Relaxed structures: MnSb2O6

One point defect at a time was put into MnSb2O6: Mn-on-Sb antisite; Mn interstitial. The perfect cell has 27 atoms. Its lattice was held, and the atoms relaxed.

A neutral Mn-on-Sb antisite in MnSb2O6 (P-31m), 27-atom cell, spin-polarized, relaxed in r2SCAN:
{"group": "R32", "cell": {"a": 9.035, "c": 13.917}, "sites": [["Mn", "3a", 0, 0, 0], ["Mn", "9e", 0, 0.6654, 0.5], ["O", "18f", 0.0934, 0.2159, 0.4096], ["O", "18f", 0.0997, 0.2085, 0.0755], ["O", "18f", 0.1, 0.2167, 0.7441], ["Sb", "6c", 0, 0, 0.3327], ["Sb", "9d", 0, 0.3238, 0]]}

A neutral Mn-on-Sb antisite in MnSb2O6 (P-31m), 27-atom cell, spin-polarized, relaxed in PBEsol:
{"group": "R32", "cell": {"a": 9.048, "c": 13.797}, "sites": [["Mn", "3a", 0, 0, 0], ["Mn", "9e", 0, 0.6657, 0.5], ["O", "18f", 0.0953, 0.217, 0.4109], ["O", "18f", 0.1005, 0.2073, 0.0766], ["O", "18f", 0.1028, 0.2181, 0.7454], ["Sb", "6c", 0, 0, 0.3327], ["Sb", "9d", 0, 0.3227, 0]]}

A neutral Mn interstitial in MnSb2O6 (P-31m), 27-atom cell, spin-polarized, relaxed in r2SCAN:
{"group": "R3", "cell": {"a": 9.035, "c": 13.917}, "sites": [["Mn", "3a", 0, 0, 0.038], ["Mn", "9b", 0.0086, 0.3162, 0.6689], ["O", "9b", 0.082, 0.5416, 0.9112], ["O", "9b", 0.0888, 0.8818, 0.9144], ["O", "9b", 0.0964, 0.8793, 0.5757], ["O", "9b", 0.2091, 0.1172, 0.421], ["O", "9b", 0.2101, 0.7793, 0.7563], ["O", "9b", 0.2141, 0.119, 0.7566], ["Sb", "3a", 0, 0, 0.2863], ["Sb", "3a", 0, 0, 0.5075], ["Sb", "3a", 0, 0, 0.8285], ["Sb", "9b", 0.0061, 0.6677, 0.8315]]}

A neutral Mn interstitial in MnSb2O6 (P-31m), 27-atom cell, spin-polarized, relaxed in PBEsol:
{"group": "R3", "cell": {"a": 9.048, "c": 13.797}, "sites": [["Mn", "3a", 0, 0, 0.0398], ["Mn", "9b", 0.0088, 0.3165, 0.669], ["O", "9b", 0.0765, 0.5349, 0.9128], ["O", "9b", 0.0908, 0.8828, 0.9163], ["O", "9b", 0.099, 0.8805, 0.5769], ["O", "9b", 0.207, 0.1153, 0.4175], ["O", "9b", 0.2134, 0.7814, 0.7556], ["O", "9b", 0.2147, 0.1182, 0.7553], ["Sb", "3a", 0, 0, 0.2847], ["Sb", "3a", 0, 0, 0.5082], ["Sb", "3a", 0, 0, 0.829], ["Sb", "9b", 0.0062, 0.6672, 0.8316]]}
